Si2H4O2SSe (Pc)

This crystal was modelled from C2H4O2SSe (Pc) by replacing C by Si.

The geometry is from HSE06+D3 (VASP, 520 eV cutoff) under symmetry constraints. Single-point runs followed with MS-PBEl (VASP). Values from r2SCAN+D3(BJ) (our DFT code) follow a separate relaxation.

Computing times, on virtual CPUs of a shared AMD EPYC server
Method | k-points | One run
HSE06+D3 (VASP) | 3×3×2 | not given
r2SCAN+D3(BJ) (our DFT code) | 4×3×2 | 63 s on 1 CPU
MS-PBEl (VASP) | 4×3×2 | not given
r2SCAN+rVV10 (VASP) | 4×3×2 | not given
HISS (our DFT code) | 3×3×2 | 2.3 min on 1 CPU
HSE06+BSE (VASP) | 5×4×3 | not given
One run is the wall time to compute the 20-atom cell from scratch, at fixed geometry with those k-points, plus any analysis of its bands, orbitals and charges, which differs between methods. Semilocal runs correct the energies, forces and stresses of HSE06+D3 (VASP) and HISS (our DFT code) for a coarse k-mesh, and a single run's time leaves them out. The time of a method with +BSE in its name includes its semilocal bands and screening, but not the run whose gap it borrows.

An atom moved by 1.3 Å as the cell relaxed, so its bonds may not be those that it was built with. The formation energy's elemental references include the S8 molecule. HSE06+D3 (VASP): In tests on layered crystals, this functional mostly had a layer's own lattice within 1%, but put the layers 2 to 3% too far apart. MS-PBEl is a meta-GGA “made simple”, meant for molecules on metals. MS-PBEl typically makes a semiconductor's gap 0.7 eV too narrow. The HSE06+D3 k-mesh is coarse, which can put its gap about 0.05 eV off.

Property | Method and value
Band gap (eV) | HSE06+D3 gives 4.33, r2SCAN+D3(BJ) gives 3.47, MS-PBEl gives 3.63
Formation energy (eV/atom) | r2SCAN+D3(BJ) gives −0.497
Volume per atom (Å³) | HSE06+D3 gives 14.65, r2SCAN+D3(BJ) gives 14.06
Harmonic-mean electron mass (m_e) | HSE06+D3 gives 1.198

In HSE06+D3 the gap is indirect; the valence edge is mainly S p and O p. The machine-learned potential MACE-MPA-0+D3(BJ) has no result, as it relaxes the crystal to another structure. Excitons were added by the Bethe-Salpeter equation (HSE06+BSE, in VASP), on r2SCAN bands moved rigidly to the gap of HSE06+D3. In tests, such excitons' binding energies lay 10 to 90% above those of published calculations. The ions are held still. In a polar crystal their screening weakens the real binding, at times severalfold if it is well under 1 eV. The equation's k-mesh and limited bands can put its refractive index 5% off, or 10% near the absorption edge. HSE06's gap is often 1 to 3 eV too narrow in a wide-gap crystal, and about 1 eV in a thin film, which puts the excitons too low by as much, and an index up to 15% too high. In HSE06+BSE, the lowest direct exciton's binding energy is 1.78 eV, the lowest bright exciton's energy is 3.49 eV and the mean refractive index at 589 nm is 2.08. The binding energy counts from the smallest direct gap, and that exciton is dark or weak.

data_Si2H4O2SSe
_symmetry_space_group_name_H-M 'Pc'
_symmetry_Int_Tables_number 7
_cell_length_a 5.619
_cell_length_b 6.297
_cell_length_c 8.663
_cell_angle_alpha 90
_cell_angle_beta 107.16
_cell_angle_gamma 90
loop_
_atom_site_label
_atom_site_fract_x
_atom_site_fract_y
_atom_site_fract_z
H1 0.0488 0.6007 0.4878
H2 0.8809 0.373 0.2392
H3 0.3412 0.1381 0.4972
H4 0.4848 0.1302 0.2207
Si1 0.8393 0.4848 0.378
Si2 0.3751 0.0775 0.6668
O1 0.0769 0.0263 0.6718
O2 0.7817 0.2723 0.4828
S1 0.8543 0.1854 0.6621
Se1 0.4595 0.6415 0.3427